Relaxed structures: La2Ni2Zn

In La2Ni2Zn, a fraction x of the Ni atoms was replaced by Pd. Every composition used one cell of 10 atoms with 4 of these sites, and the atoms and the lattice relaxed.

La2Ni2Zn (C2/m), relaxed in PBEsol (our DFT code):
{"group": "C2/m", "cell": {"a": 6.915, "b": 8.366, "c": 4.323, "beta": 128.59}, "sites": [["La", "4g", 0, 0.303, 0], ["Ni", "4i", 0.2472, 0.5, 0.7481], ["Zn", "2c", 0, 0, 0.5]]}

La2Ni2Zn (C2/m), relaxed in optB88-vdW (VASP):
{"group": "C2/m", "cell": {"a": 7.099, "b": 8.452, "c": 4.353, "beta": 127.75}, "sites": [["La", "4g", 0, 0.2982, 0], ["Ni", "4i", 0.2344, 0.5, 0.7349], ["Zn", "2c", 0, 0, 0.5]]}

La2Ni2Zn (C2/m), relaxed in OFR2 (VASP):
{"group": "C2/m", "cell": {"a": 6.952, "b": 8.353, "c": 4.345, "beta": 128.53}, "sites": [["La", "4g", 0, 0.303, 0], ["Ni", "4i", 0.2481, 0.5, 0.749], ["Zn", "2c", 0, 0, 0.5]]}

La4Ni3PdZn2 (Cm), relaxed in r2SCAN (our DFT code):
{"group": "Cm", "cell": {"a": 7.13, "b": 8.505, "c": 7.094, "beta": 102.35}, "sites": [["La", "4b", 0.0076, 0.3057, 0.0064], ["La", "4b", 0.4919, 0.2999, 0.4945], ["Ni", "2a", 0.1236, 0.5, 0.3766], ["Ni", "2a", 0.3716, 0.5, 0.1258], ["Ni", "2a", 0.3828, 0, 0.6224], ["Pd", "2a", 0.1299, 0, 0.867], ["Zn", "2a", 0.2433, 0.5, 0.7481], ["Zn", "2a", 0.2498, 0, 0.2583]]}

La4Ni3PdZn2 (Cm), relaxed in HSE06 (our DFT code):
{"group": "Cm", "cell": {"a": 7.211, "b": 8.418, "c": 7.167, "beta": 101.91}, "sites": [["La", "4b", 0.0054, 0.3032, 0.006], ["La", "4b", 0.4932, 0.2972, 0.4958], ["Ni", "2a", 0.1268, 0.5, 0.3734], ["Ni", "2a", 0.3699, 0.5, 0.1287], ["Ni", "2a", 0.3812, 0, 0.6229], ["Pd", "2a", 0.1314, 0, 0.8657], ["Zn", "2a", 0.2438, 0.5, 0.7483], ["Zn", "2a", 0.2498, 0, 0.2575]]}

La2NiPdZn (Cm), relaxed in PBEsol (our DFT code):
{"group": "Cm", "cell": {"a": 7.086, "b": 8.498, "c": 4.437, "beta": 128.69}, "sites": [["La", "4b", 0.0011, 0.3023, 0.0012], ["Ni", "2a", 0.2466, 0, 0.2459], ["Pd", "2a", 0.2377, 0.5, 0.7381], ["Zn", "2a", 0.0136, 0, 0.5135]]}

La2NiPdZn (Cm), relaxed in optB88-vdW (VASP):
{"group": "Cm", "cell": {"a": 7.263, "b": 8.586, "c": 4.458, "beta": 127.84}, "sites": [["La", "4b", 0.0004, 0.2982, 0.0004], ["Ni", "2a", 0.2542, 0, 0.2542], ["Pd", "2a", 0.2296, 0.5, 0.7296], ["Zn", "2a", 0.0154, 0, 0.5154]]}

La2NiPdZn (Cm), relaxed in r2SCAN (our DFT code):
{"group": "Cm", "cell": {"a": 7.192, "b": 8.573, "c": 4.501, "beta": 128.61}, "sites": [["La", "4b", 0.001, 0.3019, 0.0012], ["Ni", "2a", 0.2452, 0, 0.2445], ["Pd", "2a", 0.2379, 0.5, 0.7383], ["Zn", "2a", 0.0149, 0, 0.5148]]}

La2NiPdZn (Cm), relaxed in OFR2 (VASP):
{"group": "Cm", "cell": {"a": 7.126, "b": 8.486, "c": 4.454, "beta": 128.62}, "sites": [["La", "4b", 0.0011, 0.3021, 0.0009], ["Ni", "2a", 0.2464, 0, 0.2459], ["Pd", "2a", 0.2371, 0.5, 0.7374], ["Zn", "2a", 0.0143, 0, 0.5149]]}

La4NiPd3Zn2 (Cm), relaxed in r2SCAN (our DFT code):
{"group": "Cm", "cell": {"a": 7.301, "b": 8.608, "c": 7.275, "beta": 102.74}, "sites": [["La", "4b", 0.0033, 0.3, 0.005], ["La", "4b", 0.4958, 0.3052, 0.495], ["Ni", "2a", 0.3761, 0.5, 0.1239], ["Pd", "2a", 0.1249, 0, 0.8712], ["Pd", "2a", 0.1333, 0.5, 0.3691], ["Pd", "2a", 0.3757, 0, 0.627], ["Zn", "2a", 0.2409, 0, 0.2478], ["Zn", "2a", 0.251, 0.5, 0.7609]]}

La4NiPd3Zn2 (Cm), relaxed in HSE06 (our DFT code):
{"group": "Cm", "cell": {"a": 7.355, "b": 8.568, "c": 7.32, "beta": 102.22}, "sites": [["La", "4b", 0.0013, 0.2987, 0.0046], ["La", "4b", 0.4966, 0.3038, 0.4965], ["Ni", "2a", 0.3758, 0.5, 0.1248], ["Pd", "2a", 0.1255, 0, 0.8714], ["Pd", "2a", 0.1348, 0.5, 0.3663], ["Pd", "2a", 0.3752, 0, 0.6274], ["Zn", "2a", 0.2422, 0, 0.2484], ["Zn", "2a", 0.2505, 0.5, 0.7595]]}

La2Pd2Zn (C2/m), relaxed in PBEsol (our DFT code):
{"group": "C2/m", "cell": {"a": 7.259, "b": 8.561, "c": 4.53, "beta": 128.53}, "sites": [["La", "4g", 0, 0.3038, 0], ["Pd", "4i", 0.2455, 0.5, 0.7457], ["Zn", "2c", 0, 0, 0.5]]}

La2Pd2Zn (C2/m), relaxed in r2SCAN (our DFT code):
{"group": "C2/m", "cell": {"a": 7.368, "b": 8.652, "c": 4.58, "beta": 128.35}, "sites": [["La", "4g", 0, 0.3026, 0], ["Pd", "4i", 0.245, 0.5, 0.7448], ["Zn", "2c", 0, 0, 0.5]]}

La2Pd2Zn (C2/m), relaxed in HSE06 (our DFT code):
{"group": "C2/m", "cell": {"a": 7.404, "b": 8.628, "c": 4.631, "beta": 128.55}, "sites": [["La", "4g", 0, 0.3019, 0], ["Pd", "4i", 0.244, 0.5, 0.7443], ["Zn", "2c", 0, 0, 0.5]]}

La2Pd2Zn (C2/m), relaxed in HSE12 (our DFT code):
{"group": "C2/m", "cell": {"a": 7.413, "b": 8.609, "c": 4.648, "beta": 128.63}, "sites": [["La", "4g", 0, 0.3018, 0], ["Pd", "4i", 0.2442, 0.5, 0.7447], ["Zn", "2c", 0, 0, 0.5]]}
